Relaxed structures: YbAl2Si2

One point defect at a time was put into YbAl2Si2: Al vacancy; H interstitial. The perfect cell has 30 atoms. Its lattice was held, and the atoms relaxed.

YbAl2Si2 (P-3m1), relaxed in r2SCAN:
{"group": "P-3m1", "cell": {"a": 4.138, "c": 6.773}, "sites": [["Al", "2d", "1/3", "2/3", 0.3642], ["Si", "2d", "1/3", "2/3", 0.7429], ["Yb", "1a", 0, 0, 0]]}

YbAl2Si2 (P-3m1), relaxed in PBEsol:
{"group": "P-3m1", "cell": {"a": 4.13, "c": 6.598}, "sites": [["Al", "2d", "1/3", "2/3", 0.3594], ["Si", "2d", "1/3", "2/3", 0.7494], ["Yb", "1a", 0, 0, 0]]}

A neutral Al vacancy in YbAl2Si2 (P-3m1), 30-atom cell, relaxed in r2SCAN:
{"group": "P31m", "cell": {"a": 7.166, "c": 13.546}, "sites": [["Al", "1a", 0, 0, 0.3183], ["Al", "2b", "1/3", "2/3", 0.3169], ["Al", "2b", "1/3", "2/3", 0.8215], ["Al", "3c", 0, 0.3248, 0.6869], ["Al", "3c", 0, 0.3335, 0.1809], ["Si", "1a", 0, 0, 0.1279], ["Si", "1a", 0, 0, 0.6205], ["Si", "2b", "1/3", "2/3", 0.1267], ["Si", "2b", "1/3", "2/3", 0.6303], ["Si", "3c", 0, 0.3281, 0.871], ["Si", "3c", 0, 0.3337, 0.3712], ["Yb", "3c", 0, 0.6659, 0.5021], ["Yb", "3c", 0, 0.6688, 0.9954]]}

A neutral Al vacancy in YbAl2Si2 (P-3m1), 30-atom cell, relaxed in PBEsol:
{"group": "P31m", "cell": {"a": 7.153, "c": 13.197}, "sites": [["Al", "1a", 0, 0, 0.3203], ["Al", "2b", "1/3", "2/3", 0.32], ["Al", "2b", "1/3", "2/3", 0.8248], ["Al", "3c", 0, 0.326, 0.6834], ["Al", "3c", 0, 0.3326, 0.1791], ["Si", "1a", 0, 0, 0.1241], ["Si", "1a", 0, 0, 0.6165], ["Si", "2b", "1/3", "2/3", 0.1246], ["Si", "2b", "1/3", "2/3", 0.6272], ["Si", "3c", 0, 0.3201, 0.8726], ["Si", "3c", 0, 0.333, 0.3748], ["Yb", "3c", 0, 0.6647, 0.5012], ["Yb", "3c", 0, 0.6651, 0.9973]]}

A neutral H interstitial in YbAl2Si2 (P-3m1), 30-atom cell, relaxed in r2SCAN:
{"group": "P31m", "cell": {"a": 7.166, "c": 13.546}, "sites": [["Al", "1a", 0, 0, 0.3251], ["Al", "1a", 0, 0, 0.8141], ["Al", "2b", "1/3", "2/3", 0.3129], ["Al", "2b", "1/3", "2/3", 0.8132], ["Al", "3c", 0, 0.3335, 0.6772], ["Al", "3c", 0, 0.3369, 0.1772], ["H", "1a", 0, 0, 0.008], ["Si", "1a", 0, 0, 0.131], ["Si", "1a", 0, 0, 0.6244], ["Si", "2b", "1/3", "2/3", 0.1231], ["Si", "2b", "1/3", "2/3", 0.6234], ["Si", "3c", 0, 0.3343, 0.3664], ["Si", "3c", 0, 0.3355, 0.8662], ["Yb", "3c", 0, 0.6661, 0.4965], ["Yb", "3c", 0, 0.6723, 0.9952]]}

A neutral H interstitial in YbAl2Si2 (P-3m1), 30-atom cell, relaxed in PBEsol:
{"group": "P31m", "cell": {"a": 7.153, "c": 13.197}, "sites": [["Al", "1a", 0, 0, 0.3278], ["Al", "1a", 0, 0, 0.8153], ["Al", "2b", "1/3", "2/3", 0.3155], ["Al", "2b", "1/3", "2/3", 0.8155], ["Al", "3c", 0, 0.3334, 0.6749], ["Al", "3c", 0, 0.3374, 0.1757], ["H", "1a", 0, 0, 0.001], ["Si", "1a", 0, 0, 0.1295], ["Si", "1a", 0, 0, 0.6208], ["Si", "2b", "1/3", "2/3", 0.1201], ["Si", "2b", "1/3", "2/3", 0.6204], ["Si", "3c", 0, 0.3345, 0.3701], ["Si", "3c", 0, 0.3354, 0.8694], ["Yb", "3c", 0, 0.666, 0.4965], ["Yb", "3c", 0, 0.6726, 0.9956]]}
